Computed properties of Ti4VC5 (R-3m)

Ti4VC5 was derived from Ti4MoC5 (R-3m; itself made from Zr4MoC5 by substitution) by replacing Mo by V.

PBE: plane-wave DFT (VASP), gave the structure
PET-OMat-S: machine-learned potential, relaxed for itself

Computing times, on virtual CPUs of a shared server
Method | k-points | One run
PBE (VASP) | 12×12×12 | 2.7 min on 6 CPUs
LAK (VASP) | 12×12×12 | 5.4 min on 12 CPUs
PET-OMat-S | n/a | under 1 s on 1 CPU
One run is the wall time to compute the 10-atom cell from scratch, at fixed geometry with those k-points, plus any analysis of its bands, orbitals and charges, which differs between methods.

The density of states is a broadened average over interpolated bands, and can be 20% or more from the value at the Fermi level itself. The formation energy's elemental references include diamond-cubic C.

The crystal is trigonal, R-3m (No. 166, hexagonal axes), with a = 3.038 Å, c = 37.225 Å. Its sites are C 6c (0, 0, 0.4010), 3a (0, 0, 0), 6c (0, 0, 0.1981); Ti 6c (0, 0, 0.1012), 6c (0, 0, 0.2996); V 3b (0, 0, 1/2).

Formation energy (eV/atom): PBE gives −0.816, PET-OMat-S gives −0.799
Volume per atom (Å³): PBE gives 9.92, PET-OMat-S gives 9.94
Bulk modulus (GPa): PET-OMat-S gives 254
Density of states at E_F (states/eV per atom): PBE gives 0.26

It has no band gap in PBE, and the states at the Fermi level are mainly V d, Ti d and C p.

At 0 K, PET-OMat-S finds no imaginary vibration in a supercell of 40 atoms.